Relaxed structures: WSSe

In WSSe, one S atom in 16 (site 1 of 4) was replaced by P or As. All runs used one cell of 48 atoms, in which the atoms and the lattice relaxed.

P substituting for S (site 1 of 4) in WSSe (P3m1), 1 in 16, relaxed in PBE+D3(BJ):
{"group": "P3m1", "cell": {"a": 6.443, "c": 24.713}, "sites": [["P", "1a", 0, 0, 0.439], ["S", "1a", 0, 0, 0.3127], ["S", "1c", "2/3", "1/3", 0.1959], ["S", "1c", "2/3", "1/3", 0.6848], ["S", "3d", 0.0008, 0.5004, 0.4376], ["S", "3d", 0.1667, 0.3334, 0.196], ["S", "3d", 0.1668, 0.3336, 0.6849], ["S", "3d", 0.5014, 0.0028, 0.313], ["Se", "1a", 0, 0, 0.8038], ["Se", "1a", 0, 0, 0.9419], ["Se", "1c", "2/3", "1/3", 0.0643], ["Se", "1c", "2/3", "1/3", 0.5534], ["Se", "3d", 0, 0.5, 0.9419], ["Se", "3d", 0.166, 0.332, 0.5532], ["Se", "3d", 0.1666, 0.3333, 0.0644], ["Se", "3d", 0.5, 0, 0.8038], ["W", "1a", 0, 0, 0.1339], ["W", "1a", 0, 0, 0.6228], ["W", "1c", "2/3", "1/3", 0.3757], ["W", "1c", "2/3", "1/3", 0.8729], ["W", "3d", 0.0004, 0.5002, 0.6227], ["W", "3d", 0.1662, 0.3324, 0.3754], ["W", "3d", 0.1667, 0.3333, 0.8729], ["W", "3d", 0.5, 0, 0.1338]]}

As substituting for S (site 1 of 4) in WSSe (P3m1), 1 in 16, relaxed in PBE+D3(BJ):
{"group": "P3m1", "cell": {"a": 6.449, "c": 24.767}, "sites": [["As", "1a", 0, 0, 0.4432], ["S", "1a", 0, 0, 0.3125], ["S", "1c", "2/3", "1/3", 0.1954], ["S", "1c", "2/3", "1/3", 0.6856], ["S", "3d", 0.0007, 0.5003, 0.436], ["S", "3d", 0.1666, 0.3333, 0.6857], ["S", "3d", 0.1667, 0.3334, 0.1955], ["S", "3d", 0.5015, 0.003, 0.3116], ["Se", "1a", 0, 0, 0.8044], ["Se", "1a", 0, 0, 0.942], ["Se", "1c", "2/3", "1/3", 0.0642], ["Se", "1c", "2/3", "1/3", 0.5544], ["Se", "3d", 0, 0.5, 0.8044], ["Se", "3d", 0.1666, 0.3331, 0.5544], ["Se", "3d", 0.1666, 0.3333, 0.0642], ["Se", "3d", 0.5, 0, 0.942], ["W", "1a", 0, 0, 0.1336], ["W", "1a", 0, 0, 0.6236], ["W", "1c", "2/3", "1/3", 0.3742], ["W", "1c", "2/3", "1/3", 0.8732], ["W", "3d", 0.0002, 0.5001, 0.6237], ["W", "3d", 0.1667, 0.3333, 0.8732], ["W", "3d", 0.1675, 0.3351, 0.3738], ["W", "3d", 0.5, 0, 0.1335]]}
